Tetragonal VMo3 from first principles

VMo3 was derived from VW3 (P4/mmm) by replacing W by Mo.

The geometry is from r2SCAN (our DFT code, 500 eV cutoff) under symmetry constraints. Values from the hybrid HSE06 (our DFT code) follow a separate relaxation.

Computing times, on virtual CPUs of a shared AMD EPYC server
Method | k-points | One run
r2SCAN (our DFT code) | 9×9×13 | 25 s on 1 CPU
MS2 (VASP) | 9×9×13 | not given
HSE06 (our DFT code) | 7×7×11 | 23 s on 4 CPUs
HSE12 (our DFT code) | 7×7×11 | 23 s on 4 CPUs
One run is the wall time to compute the 4-atom cell from scratch, at fixed geometry with those k-points, plus any analysis of its bands, orbitals and charges, which differs between methods.

The plasma energy is the unscreened one, from the bands' slopes on the Fermi surface, which was sampled on a fine grid of its own, and not on the k-mesh. It is not the plasmon's energy, which is shifted by transitions between bands. Among metals that have been measured, Drude fits to optical data mostly come within 10% of such values for simple and noble metals. They are up to about 40% lower for transition metals and their compounds, and lower still for strongly correlated ones. The mean over directions is a root mean square. The resistivity is only the part that phonons cause in a perfect, ordered crystal, by the Boltzmann equation with harmonic phonons and no thermal expansion. In tests, half of 74 compounds measured 1.1 to 2 times r2SCAN's value, or 1.2 to 2.1 times PBEsol's, in part from their defects. A quarter measured more, carbides often several times as much, and a few about a third less than was computed. The mean over directions is the inverse of the mean conductivity, and is near a polycrystal's value. HSE06 tends to make a metal's bands too wide and its moments too large, so a GGA is often nearer to measurement.

The crystal is tetragonal (P4/mmm). Its primitive cell in extended XYZ format, in Å:
4
Lattice="4.3908 0 0 0 4.3908 0 0 0 3.1131" pbc="T T T"
V 0 0 0
Mo 2.195 2.195 0
Mo 0 2.195 1.557
Mo 2.195 0 1.557

Property | r2SCAN | HSE06
Formation energy (eV/atom) | −0.101 | −0.109
Volume per atom (Å³) | 15.00 | 14.78
Resistivity from phonons at 300 K (mean over directions), in μΩ cm | 4.75 | n/a
Drude plasma energy (mean over directions), in eV | 7.29 | n/a

It has no band gap in r2SCAN, and the states at the Fermi level are mainly Mo d and V d. It has none in HSE06 or HSE12 either.

At 0 K, r2SCAN finds no imaginary vibration in a supercell of 144 atoms.